Relaxed structures from a DFT study of Al on Hf's site in HfS2 (P-3m1)

They can include metastable forms and reference structures, such as a clean host or a free molecule. Learned potentials proposed many of the starting structures, and made any amorphous part.

A periodic cell (AlHf17S36, charge -1), relaxed in r2SCAN+rVV10:
54
Lattice="10.8913 0 0 5.4457 9.4321 0 0 0 11.7602" pbc="T T T"
Al 0.006 0.001 0.004
Hf 9.109 3.103 0
Hf 3.657 6.326 0.003
Hf 10.893 6.286 0.035
Hf 12.756 9.429 0.002
S 10.9 2.021 1.394
S 3.645 2.101 1.423
S 7.255 2.102 1.425
S 5.45 5.234 1.427
S 9.066 5.232 1.431
S 12.717 5.232 1.434
S 7.202 8.421 1.392
S 10.894 8.397 1.433
S 14.589 8.42 1.396
S 1.817 1.05 4.449
S 9.076 1.05 4.447
S 5.448 1.052 4.449
S 3.633 4.191 4.449
S 7.26 4.19 4.449
S 10.893 4.19 4.446
S 5.447 7.337 4.447
S 9.075 7.338 4.447
S 12.71 7.338 4.445
Hf 0 0.001 5.88
Hf 3.631 0.002 5.88
Hf 7.263 0 5.88
Hf 1.816 3.143 5.882
Hf 5.446 3.145 5.885
Hf 9.078 3.143 5.881
Hf 3.633 6.288 5.879
Hf 7.26 6.287 5.88
Hf 10.893 6.287 5.875
S 3.63 2.096 7.316
S 7.262 2.095 7.315
S 10.892 2.097 7.313
S 5.445 5.242 7.316
S 9.078 5.241 7.311
S 12.707 5.241 7.311
S 7.262 8.383 7.31
S 10.893 8.382 7.311
S 14.521 8.382 7.311
S 5.454 1.036 10.328
S 3.625 4.204 10.325
S 7.278 4.2 10.33
S 10.898 4.203 10.329
S 9.089 7.332 10.33
S 12.696 7.33 10.335
S 1.761 1.014 10.367
S 9.147 1.009 10.37
S 5.45 7.412 10.369
Hf 5.452 3.147 11.726
Hf 1.8 3.109 11.754
Hf 7.244 6.33 11.757
Hf 9.039 9.431 11.757

A periodic cell (AlHf17S36, charge +1), relaxed in r2SCAN+rVV10:
54
Lattice="10.8913 0 0 5.4457 9.4321 0 0 0 11.7602" pbc="T T T"
Hf 14.561 6.358 0.012
Hf 5.5 3.13 0.058
Hf 7.281 6.308 0.075
Hf 9.107 9.416 0.279
S 11.214 1.773 0.901
S 9.125 5.108 1.347
S 7.407 2.105 1.365
S 7.14 8.344 1.449
S 3.669 2.205 1.493
S 5.452 5.242 1.451
S 12.695 5.313 1.47
S 10.932 8.372 1.506
S 14.491 8.371 1.456
S 1.818 1.052 4.441
S 5.449 1.058 4.445
S 9.087 1.058 4.434
S 7.264 4.198 4.45
S 10.893 4.188 4.437
S 5.456 7.34 4.447
S 9.073 7.338 4.442
S 12.712 7.34 4.443
S 3.637 4.194 4.453
Hf 0.002 0.002 5.878
Hf 3.637 0.001 5.876
Hf 7.268 0.004 5.875
Hf 1.818 3.146 5.88
Hf 5.453 3.149 5.887
Hf 9.075 3.147 5.883
Hf 3.638 6.297 5.877
Hf 7.263 6.295 5.886
Hf 10.894 6.293 5.873
S 3.629 2.094 7.323
S 7.267 2.092 7.318
S 10.895 2.097 7.318
S 5.448 5.245 7.318
S 9.083 5.246 7.314
S 12.71 5.246 7.306
S 7.265 8.398 7.324
S 10.899 8.388 7.31
S 14.523 8.39 7.308
S 9.101 0.914 10.299
S 3.733 4.211 10.289
S 7.246 4.209 10.261
S 10.967 4.279 10.268
S 5.455 7.279 10.304
S 12.714 7.329 10.309
S 5.32 1.026 10.405
S 9.041 7.467 10.402
S 1.41 1.154 10.838
Hf 9.047 3.14 11.491
Hf 7.27 0.013 11.679
Hf 12.873 3.44 11.733
Hf 10.859 6.33 11.709
Al 5.23 9.043 11.755

A periodic cell (AlHf35S72, charge -1), relaxed in r2SCAN+rVV10:
108
Lattice="10.8913 -6.2881 -5.8801 0 12.5762 -5.8801 10.8913 6.2881 5.8801" pbc="T T T"
S 10.894 -2.095 -7.322
S 9.082 1.042 -7.312
S 12.708 1.042 -7.312
S 7.264 4.191 -7.316
S 10.895 4.189 -7.311
S 14.527 4.192 -7.316
S 5.445 7.341 -7.312
S 9.077 7.338 -7.311
S 12.713 7.338 -7.311
S 16.343 7.342 -7.311
S 3.633 10.478 -7.32
S 7.259 10.48 -7.311
S 10.896 10.481 -7.315
S 14.531 10.48 -7.311
S 18.156 10.479 -7.316
Hf 9.113 -3.197 -5.881
Hf 7.274 -0.017 -5.88
Hf 10.895 -0.026 -5.875
Hf 5.45 3.144 -5.88
Hf 9.078 3.136 -5.883
Hf 12.713 3.136 -5.883
Hf 3.624 6.304 -5.88
Hf 7.257 6.289 -5.883
Hf 10.895 6.288 -5.885
Hf 14.533 6.289 -5.883
Hf 5.427 9.444 -5.874
Hf 9.075 9.437 -5.882
Hf 12.715 9.437 -5.882
Hf 16.361 9.444 -5.873
Hf 1.79 9.486 -5.88
Al 0.004 12.576 -5.877
Hf 18.216 12.574 -5.879
S 10.897 -4.266 -4.486
S 10.896 2.094 -4.453
S 9.078 5.238 -4.454
S 12.712 5.238 -4.453
S 7.264 8.384 -4.453
S 10.895 8.385 -4.452
S 14.525 8.383 -4.451
S 1.757 11.565 -4.483
S 20.032 11.563 -4.481
S 9.08 -1.059 -4.448
S 12.71 -1.058 -4.448
S 7.264 2.094 -4.449
S 14.527 2.093 -4.45
S 5.447 5.239 -4.45
S 16.343 5.239 -4.45
S 3.626 8.388 -4.447
S 18.163 8.388 -4.446
S 5.443 11.532 -4.447
S 9.08 11.53 -4.449
S 12.711 11.529 -4.448
S 16.347 11.532 -4.446
S 1.759 1.012 -1.397
S 5.442 1.043 -1.433
S 9.08 1.046 -1.431
S 12.711 1.045 -1.432
S 16.349 1.043 -1.432
S 20.033 1.01 -1.395
S 3.626 4.188 -1.435
S 7.266 4.194 -1.429
S 10.896 4.191 -1.429
S 14.524 4.193 -1.429
S 18.165 4.187 -1.432
S 5.448 7.336 -1.431
S 9.079 7.337 -1.428
S 12.712 7.337 -1.427
S 16.343 7.336 -1.431
S 7.264 10.482 -1.431
S 10.895 10.48 -1.428
S 14.527 10.482 -1.431
S 9.08 13.635 -1.432
S 12.71 13.635 -1.432
S 10.894 16.842 -1.392
Hf 3.575 -0.003 -0.002
Hf 7.247 0 0
Hf 10.896 -0.001 0
Hf 14.544 0 0
Hf 1.787 3.094 -0.004
Hf 5.43 3.133 -0.008
Hf 9.076 3.139 0.001
Hf 12.715 3.138 0.001
Hf 16.36 3.132 -0.007
Hf 3.625 6.271 0
Hf 7.258 6.287 0.002
Hf 10.896 6.288 0.004
Hf 14.533 6.287 0.003
Hf 5.449 9.432 -0.001
Hf 9.078 9.438 0.002
Hf 12.713 9.438 0.003
Hf 7.274 12.593 0
Hf 10.895 12.6 -0.006
Hf 9.11 15.773 0.002
S 3.632 2.094 1.432
S 7.26 2.096 1.43
S 10.895 2.094 1.434
S 14.53 2.096 1.431
S 18.158 2.096 1.435
S 5.448 5.235 1.431
S 9.078 5.238 1.431
S 12.713 5.237 1.431
S 16.343 5.235 1.432
S 7.263 8.384 1.436
S 10.896 8.386 1.431
S 14.528 8.384 1.436
S 9.082 11.532 1.431
S 12.708 11.532 1.432
S 10.896 14.673 1.437

A periodic cell (AlHf35S72, charge +1), relaxed in r2SCAN+rVV10:
108
Lattice="10.8913 -6.2881 -5.8801 0 12.5762 -5.8801 10.8913 6.2881 5.8801" pbc="T T T"
S 10.983 -2.013 -7.359
S 9.069 1.074 -7.316
S 12.741 1.094 -7.31
S 7.259 4.197 -7.308
S 10.884 4.213 -7.311
S 14.528 4.214 -7.307
S 16.337 7.342 -7.308
S 5.436 7.358 -7.322
S 9.077 7.353 -7.331
S 12.701 7.353 -7.321
S 18.141 10.444 -7.321
S 7.236 10.502 -7.314
S 10.888 10.49 -7.327
S 14.518 10.487 -7.307
S 3.589 10.601 -7.228
Hf 7.275 0.011 -5.854
Hf 10.877 0.06 -5.918
Hf 14.605 0.143 -5.874
Hf 5.449 3.153 -5.864
Hf 9.078 3.174 -5.87
Hf 12.697 3.188 -5.884
Hf 16.369 3.198 -5.876
Hf 7.262 6.299 -5.892
Hf 10.89 6.314 -5.882
Hf 14.518 6.312 -5.881
Hf 18.158 6.296 -5.877
Hf 5.428 9.427 -5.892
Hf 9.07 9.446 -5.891
Hf 12.702 9.442 -5.879
Hf 16.328 9.436 -5.87
Hf 19.938 9.379 -5.873
Al 21.547 12.166 -5.875
Hf 14.53 12.567 -5.866
Hf 1.799 9.439 -5.83
Hf 3.638 12.553 -5.615
S 11.201 -4.503 -4.977
S 9.131 -1.156 -4.534
S 5.456 5.252 -4.453
S 7.251 8.403 -4.462
S 9.062 11.543 -4.461
S 12.728 -0.939 -4.407
S 7.279 2.087 -4.432
S 10.891 2.113 -4.445
S 14.531 2.148 -4.428
S 9.072 5.266 -4.447
S 12.701 5.268 -4.444
S 16.334 5.256 -4.439
S 3.638 8.373 -4.444
S 10.878 8.403 -4.449
S 14.507 8.395 -4.44
S 18.13 8.365 -4.429
S 1.69 11.487 -4.425
S 5.471 11.519 -4.37
S 12.692 11.535 -4.444
S 16.347 11.535 -4.447
S 19.932 11.47 -4.43
S 19.995 0.917 -1.452
S 18.131 4.208 -1.505
S 3.724 4.264 -1.472
S 16.324 1.049 -1.43
S 9.064 1.059 -1.441
S 12.713 1.063 -1.42
S 7.279 4.2 -1.427
S 10.919 4.2 -1.427
S 14.545 4.192 -1.412
S 9.105 7.344 -1.43
S 12.733 7.333 -1.424
S 16.359 7.33 -1.413
S 5.488 7.369 -1.443
S 7.278 10.485 -1.434
S 10.911 10.474 -1.431
S 14.537 10.471 -1.428
S 9.073 13.596 -1.443
S 12.71 13.636 -1.426
S 10.859 16.708 -1.44
S 5.328 1.039 -1.341
S 1.401 1.161 -0.91
Hf 19.943 3.137 -0.262
Hf 7.267 0.017 -0.02
Hf 10.9 0.007 -0.009
Hf 18.168 -0.014 -0.046
Hf 12.716 3.149 0.019
Hf 16.34 3.126 0.02
Hf 5.505 3.158 0.046
Hf 9.103 3.159 -0.003
Hf 2.001 3.466 -0.006
Hf 7.306 6.301 0.011
Hf 10.916 6.298 0.008
Hf 14.54 6.289 0.017
Hf 9.101 9.438 0.009
Hf 12.72 9.432 0.006
Hf 10.901 12.573 -0.003
Hf 14.511 12.579 -0.007
S 7.29 2.101 1.443
S 10.9 2.097 1.436
S 18.282 2.119 1.352
S 9.1 5.242 1.437
S 16.371 5.227 1.441
S 5.471 5.289 1.438
S 7.278 8.398 1.434
S 10.91 8.385 1.448
S 9.083 11.529 1.434
S 12.716 11.527 1.434
S 10.87 14.644 1.45
S 14.547 2.097 1.45
S 3.656 2.215 1.483
S 12.724 5.248 1.456
S 14.534 8.383 1.456

A periodic cell (AlHf17S36, charge +1), relaxed in HSE06:
54
Lattice="10.8913 0 0 5.4457 9.4321 0 0 0 11.7602" pbc="T T T"
Hf 3.671 6.353 0.011
Hf 5.502 3.131 0.053
Hf 7.286 6.308 0.07
Hf 9.103 9.417 0.288
S 11.215 1.758 0.894
S 9.128 5.103 1.342
S 7.41 2.108 1.36
S 5.456 5.242 1.445
S 7.13 8.347 1.443
S 3.662 2.212 1.489
S 12.697 5.314 1.473
S 10.934 8.369 1.512
S 14.489 8.371 1.456
S 1.818 1.05 4.444
S 5.449 1.058 4.448
S 9.087 1.058 4.435
S 10.891 4.19 4.441
S 5.457 7.34 4.449
S 9.072 7.339 4.442
S 12.713 7.342 4.444
S 3.64 4.195 4.457
S 7.266 4.201 4.453
Hf 0 0.001 5.878
Hf 7.269 0.007 5.874
Hf 1.817 3.147 5.88
Hf 5.458 3.149 5.889
Hf 9.075 3.146 5.883
Hf 3.64 6.3 5.878
Hf 7.264 6.296 5.886
Hf 10.892 6.297 5.871
Hf 9.083 9.431 5.877
S 3.632 2.094 7.318
S 7.269 2.093 7.319
S 10.894 2.096 7.316
S 5.449 5.246 7.317
S 9.084 5.244 7.311
S 12.709 5.249 7.303
S 7.264 8.398 7.321
S 10.902 8.39 7.306
S 14.522 8.392 7.309
S 9.107 0.905 10.306
S 3.734 4.213 10.283
S 7.239 4.212 10.26
S 10.974 4.276 10.272
S 5.455 7.283 10.303
S 12.718 7.327 10.315
S 5.311 1.026 10.409
S 9.044 7.474 10.407
S 1.397 1.147 10.844
Hf 9.049 3.137 11.482
Hf 7.262 0.014 11.684
Hf 12.876 3.444 11.733
Hf 10.859 6.332 11.715
Al 5.221 9.03 11.756

A periodic cell (AlHf17S36, charge -1), relaxed in HSE06:
54
Lattice="10.8913 0 0 5.4457 9.4321 0 0 0 11.7602" pbc="T T T"
Al 0.005 0.001 0.003
Hf 9.108 3.104 0
Hf 3.657 6.323 0.003
Hf 7.244 6.331 -0.001
Hf 10.891 6.285 0.042
Hf 12.751 9.429 0.002
S 10.899 2.016 1.387
S 3.647 2.103 1.419
S 7.253 2.105 1.421
S 5.453 5.231 1.426
S 9.065 5.231 1.433
S 12.719 5.232 1.434
S 7.197 8.425 1.387
S 10.894 8.395 1.436
S 14.592 8.421 1.389
S 9.076 1.051 4.449
S 3.633 4.19 4.449
S 7.26 4.188 4.449
S 10.893 4.189 4.446
S 5.447 7.337 4.45
S 12.71 7.337 4.447
S 1.817 1.05 4.451
S 5.448 1.054 4.451
S 9.075 7.337 4.45
Hf 3.632 0.003 5.88
Hf 7.264 0.001 5.879
Hf 10.89 0.002 5.88
Hf 1.816 3.145 5.882
Hf 5.446 3.147 5.886
Hf 9.078 3.144 5.88
Hf 3.633 6.287 5.879
Hf 7.259 6.284 5.88
Hf 10.894 6.285 5.875
S 3.631 2.098 7.315
S 7.262 2.096 7.313
S 10.892 2.098 7.311
S 5.445 5.242 7.316
S 9.079 5.241 7.309
S 12.708 5.241 7.311
S 7.262 8.382 7.307
S 10.893 8.38 7.308
S 14.521 8.381 7.309
S 5.453 1.037 10.326
S 3.622 4.204 10.323
S 7.28 4.201 10.33
S 10.897 4.207 10.332
S 9.093 7.329 10.333
S 12.695 7.325 10.34
S 1.756 1.011 10.374
S 9.15 1.008 10.376
S 5.45 7.417 10.374
Hf 5.45 3.149 11.718
Hf 1.8 3.11 11.755
Hf 9.042 9.43 11.757

A periodic cell (AlHf17S36, net moment 1 μB), relaxed in HSE06:
54
Lattice="10.8913 0 0 5.4457 9.4321 0 0 0 11.7602" pbc="T T T"
Hf 10.906 6.302 0.005
Hf 14.532 6.32 0.024
Hf 12.708 9.426 0.102
S 10.836 1.936 1.219
S 3.59 2.101 1.391
S 7.248 2.144 1.443
S 5.451 5.232 1.427
S 12.699 5.182 1.401
S 9.081 5.261 1.439
S 7.247 8.401 1.406
S 14.616 8.402 1.395
S 10.875 8.386 1.453
S 1.814 1.06 4.437
S 5.449 1.065 4.439
S 9.077 1.056 4.438
S 3.634 4.194 4.446
S 7.257 4.189 4.443
S 10.895 4.188 4.436
S 5.442 7.335 4.448
S 9.075 7.337 4.438
S 12.717 7.336 4.441
Hf 3.634 0.004 5.866
Hf 7.257 0.003 5.867
Hf 10.892 0.005 5.87
Hf 1.821 3.15 5.879
Hf 5.444 3.152 5.882
Hf 9.076 3.151 5.873
Hf 3.633 6.285 5.882
Hf 7.261 6.286 5.872
Hf 10.893 6.292 5.865
S 3.63 2.093 7.308
S 7.266 2.095 7.31
S 10.89 2.101 7.306
S 5.45 5.245 7.314
S 9.083 5.246 7.302
S 12.7 5.245 7.308
S 7.267 8.387 7.294
S 10.892 8.385 7.298
S 14.519 8.392 7.305
S 1.769 0.977 10.34
S 5.507 1.037 10.342
S 3.643 4.21 10.292
S 7.242 4.201 10.307
S 10.863 4.23 10.303
S 9.087 7.326 10.322
S 5.449 7.367 10.34
S 12.721 7.38 10.357
S 9.238 1.024 10.52
Hf 1.828 3.136 11.643
Hf 3.606 0.01 11.714
Hf 5.431 3.145 11.748
Hf 9.024 3.243 11.751
Hf 7.23 6.35 11.756
Al 5.547 9.278 11.751

A periodic cell (AlHf17S36, charge +1), relaxed in DD-RSH-CAM:
54
Lattice="10.8913 0 0 5.4457 9.4321 0 0 0 11.7602" pbc="T T T"
Hf 3.671 6.351 0.012
Hf 5.502 3.132 0.054
Hf 7.286 6.309 0.071
Hf 9.1 9.42 0.295
S 11.214 1.75 0.891
S 9.13 5.1 1.342
S 7.415 2.108 1.36
S 5.456 5.244 1.45
S 7.124 8.349 1.447
S 3.66 2.216 1.495
S 12.696 5.313 1.476
S 10.936 8.369 1.516
S 14.491 8.373 1.457
S 1.818 1.05 4.442
S 5.449 1.059 4.444
S 9.087 1.057 4.432
S 10.892 4.19 4.439
S 5.457 7.34 4.445
S 9.072 7.34 4.439
S 12.714 7.342 4.44
S 3.641 4.195 4.454
S 7.266 4.201 4.45
Hf 0 0.001 5.878
Hf 3.638 0 5.877
Hf 7.269 0.007 5.873
Hf 1.819 3.147 5.88
Hf 5.458 3.149 5.889
Hf 9.075 3.145 5.882
Hf 3.64 6.3 5.878
Hf 7.263 6.296 5.886
Hf 10.893 6.298 5.871
S 3.633 2.095 7.322
S 7.269 2.093 7.322
S 10.895 2.096 7.318
S 5.449 5.247 7.321
S 9.084 5.244 7.313
S 12.709 5.249 7.306
S 7.265 8.398 7.323
S 10.902 8.391 7.309
S 14.522 8.393 7.311
S 9.11 0.9 10.301
S 3.735 4.212 10.279
S 7.237 4.214 10.257
S 10.977 4.278 10.266
S 5.455 7.286 10.302
S 12.719 7.326 10.311
S 5.307 1.027 10.409
S 9.043 7.479 10.408
S 1.392 1.142 10.846
Hf 9.053 3.136 11.476
Hf 7.262 0.015 11.682
Hf 12.875 3.441 11.731
Hf 10.86 6.333 11.715
Al 5.218 9.027 11.756

A periodic cell (AlHf17S36, charge -1), relaxed in DD-RSH-CAM:
54
Lattice="10.8913 0 0 5.4457 9.4321 0 0 0 11.7602" pbc="T T T"
Al 0.003 0.001 0.001
Hf 7.297 0.004 0.002
Hf 9.101 3.101 0.001
Hf 3.659 6.319 0.003
Hf 10.904 6.291 0.043
S 10.896 2.017 1.386
S 3.647 2.107 1.424
S 7.254 2.104 1.431
S 5.45 5.22 1.427
S 9.071 5.235 1.427
S 12.724 5.23 1.439
S 7.198 8.428 1.384
S 10.893 8.396 1.442
S 14.586 8.422 1.385
S 1.816 1.048 4.448
S 9.079 1.047 4.449
S 10.892 4.191 4.446
S 5.447 7.337 4.446
S 9.077 7.338 4.441
S 12.707 7.338 4.443
S 5.444 1.047 4.451
S 3.632 4.192 4.452
S 7.261 4.195 4.452
Hf 7.264 -0.001 5.88
Hf 1.814 3.141 5.881
Hf 5.447 3.143 5.886
Hf 9.079 3.142 5.881
Hf 7.264 6.296 5.879
Hf 10.89 6.289 5.873
Hf 14.523 6.293 5.878
Hf 5.449 9.43 5.881
Hf 9.072 9.428 5.88
S 3.63 2.092 7.314
S 7.264 2.094 7.315
S 10.892 2.093 7.313
S 5.448 5.245 7.311
S 9.078 5.241 7.31
S 12.706 5.242 7.308
S 7.261 8.385 7.317
S 10.892 8.383 7.31
S 14.524 8.385 7.313
S 5.451 1.038 10.315
S 3.63 4.198 10.324
S 7.276 4.198 10.328
S 10.892 4.207 10.337
S 9.094 7.328 10.338
S 12.705 7.333 10.338
S 1.756 1.011 10.372
S 9.145 1.007 10.373
S 5.445 7.417 10.37
Hf 5.455 3.139 11.72
Hf 3.601 0.004 11.757
Hf 1.801 3.111 11.755
Hf 7.239 6.329 11.758

A periodic cell (AlHf17S36, net moment 1 μB), relaxed in DD-RSH-CAM:
54
Lattice="10.8913 0 0 5.4457 9.4321 0 0 0 11.7602" pbc="T T T"
Hf 10.906 6.304 0.005
Hf 14.531 6.321 0.024
Hf 12.712 9.428 0.105
S 10.835 1.927 1.216
S 3.588 2.101 1.392
S 7.248 2.147 1.448
S 5.451 5.233 1.43
S 12.698 5.179 1.403
S 9.08 5.264 1.444
S 7.245 8.402 1.41
S 14.625 8.405 1.398
S 10.874 8.389 1.457
S 1.813 1.059 4.432
S 5.449 1.064 4.435
S 9.078 1.055 4.433
S 3.634 4.194 4.444
S 7.256 4.189 4.439
S 10.895 4.187 4.433
S 5.441 7.335 4.442
S 9.075 7.337 4.433
S 12.717 7.337 4.436
Hf 3.634 0.004 5.865
Hf 7.258 0.004 5.866
Hf 10.892 0.005 5.87
Hf 1.82 3.149 5.879
Hf 9.076 3.149 5.873
Hf 5.444 3.15 5.883
Hf 3.633 6.287 5.883
Hf 7.261 6.288 5.871
Hf 10.893 6.292 5.864
S 3.63 2.093 7.312
S 7.266 2.095 7.315
S 10.89 2.099 7.311
S 5.45 5.245 7.318
S 9.083 5.246 7.305
S 12.7 5.245 7.312
S 7.267 8.388 7.298
S 10.892 8.386 7.301
S 14.519 8.394 7.31
S 1.764 0.97 10.337
S 5.51 1.037 10.34
S 3.643 4.212 10.288
S 7.239 4.202 10.302
S 10.86 4.231 10.298
S 9.086 7.326 10.319
S 5.449 7.369 10.336
S 12.722 7.383 10.355
S 9.245 1.02 10.524
Hf 1.824 3.133 11.639
Hf 3.606 0.01 11.714
Hf 5.43 3.145 11.748
Hf 9.023 3.245 11.751
Hf 7.228 6.351 11.756
Al 5.552 9.272 11.752
